Computed properties of Sn4S3SeTe4 (P3m1)

The starting structure is that of SnS2 (P6_3mc), with 1/2 of the S replaced by Te and 1/8 of the S replaced by Se in one ordered arrangement.

PBE+D3(BJ): plane-wave DFT (VASP), gave the structure

Computing times, on virtual CPUs of a shared server
Method | k-points | Work | Runs | Total CPU time
PBE+D3(BJ) (VASP) | 10×10×2 | 4 cells of 12 atoms, relaxed | 33 | 9 h
This crystal was computed as one of a series. A total includes any relaxation, mostly from another method's geometry, and further runs for band edges, spin states, other properties or references, whose cells and meshes can differ.

The density of states is a broadened average over interpolated bands, and can be 20% or more from the value at the Fermi level itself. The formation energy's elemental references include the S8 molecule. A review of the runs doubts the density of states, as the average over energy may be far from the value at the Fermi level itself, and can even change the other way.

The crystal is trigonal (P3m1). Its primitive cell in POSCAR format:
Sn4S3SeTe4
1.0
1.9493 3.3762 0
1.9493 -3.3762 0
0 0 -24.2521
S Se Sn Te
3 1 4 4
Direct
0.6667 0.3333 0.3789
0.3333 0.6667 0.136
0 0 0.7459
0 0 0.4849
0.3333 0.6667 0.3204
0.6667 0.3333 0.0768
0.3333 0.6667 0.805
0.6667 0.3333 0.5502
0 0 0.9988
0 0 0.2431
0.6667 0.3333 0.8825
0.3333 0.6667 0.6277

Property | PBE+D3(BJ)
Formation energy (eV/atom) | −0.234
Volume per atom (Å³) | 26.60
Density of states within 0.4 eV of E_F (states/eV per atom) | 0.39

It has no band gap in PBE+D3(BJ).